Relaxed structures: SnAs

In SnAs, one As atom in 16 was replaced by Si, P or Ge. All runs used one cell of 32 atoms, in which the atoms and the lattice relaxed.

Si substituting for As in SnAs (Fm-3m), 1 in 16, relaxed in PBE (VASP):
{"group": "Im-3m", "cell": {"a": 11.593}, "sites": [["As", "6b", 0, 0, 0.5], ["As", "24h", 0, 0.2507, 0.2507], ["Si", "2a", 0, 0, 0], ["Sn", "8c", 0.25, 0.25, 0.25], ["Sn", "12d", 0, 0.25, 0.5], ["Sn", "12e", 0, 0, 0.2453]]}

P substituting for As in SnAs (Fm-3m), 1 in 16, relaxed in PBE (VASP):
{"group": "Im-3m", "cell": {"a": 11.591}, "sites": [["As", "6b", 0, 0, 0.5], ["As", "24h", 0, 0.2495, 0.2495], ["P", "2a", 0, 0, 0], ["Sn", "8c", 0.25, 0.25, 0.25], ["Sn", "12d", 0, 0.25, 0.5], ["Sn", "12e", 0, 0, 0.2452]]}

Ge substituting for As in SnAs (Fm-3m), 1 in 16, relaxed in PBE (VASP):
{"group": "Im-3m", "cell": {"a": 11.613}, "sites": [["As", "6b", 0, 0, 0.5], ["As", "24h", 0, 0.2509, 0.2509], ["Ge", "2a", 0, 0, 0], ["Sn", "8c", 0.25, 0.25, 0.25], ["Sn", "12d", 0, 0.25, 0.5], ["Sn", "12e", 0, 0, 0.2495]]}
